Relaxed structures: Fe5Pt6Pd

In Fe5Pt6Pd, the spins of the Fe atoms were started parallel, alternating in sign from one plane of Fe to the next, or absent. Indices refer to the conventional cell of the ordered crystal (Cmmm). On the tetragonal axes of the simpler crystal in which Fe and Pd aren't told apart, (100) is of the type {110}. The atoms, the lattice and the sizes of the moments relaxed in each state.

Fe5Pt6Pd (Cmmm), spins ferromagnetic, relaxed in PBEsol (VASP):
{"group": "Cmmm", "cell": {"a": 3.812, "b": 11.452, "c": 7.515}, "sites": [["Fe", "2a", 0, 0, 0], ["Fe", "4i", 0, 0.3295, 0], ["Fe", "4j", 0, 0.332, 0.5], ["Pd", "2d", 0, 0, 0.5], ["Pt", "4l", 0, 0.5, 0.2383], ["Pt", "8n", 0, 0.1677, 0.2464]]}

Fe5Pt6Pd (Cmmm), spins alternating (100) planes, relaxed in PBEsol (VASP):
{"group": "Cmmm", "cell": {"a": 3.849, "b": 11.626, "c": 7.32}, "sites": [["Fe", "2a", 0, 0, 0], ["Fe", "4i", 0, 0.3308, 0], ["Fe", "4j", 0, 0.3336, 0.5], ["Pd", "2d", 0, 0, 0.5], ["Pt", "4l", 0, 0.5, 0.2357], ["Pt", "8n", 0, 0.1683, 0.2454]]}

Fe5Pt6Pd (Cmmm), no spin, relaxed in PBEsol (VASP):
{"group": "Cmmm", "cell": {"a": 3.726, "b": 11.272, "c": 7.384}, "sites": [["Fe", "2a", 0, 0, 0], ["Fe", "4i", 0, 0.3318, 0], ["Fe", "4j", 0, 0.3226, 0.5], ["Pd", "2d", 0, 0, 0.5], ["Pt", "4l", 0, 0.5, 0.2361], ["Pt", "8n", 0, 0.1682, 0.2438]]}
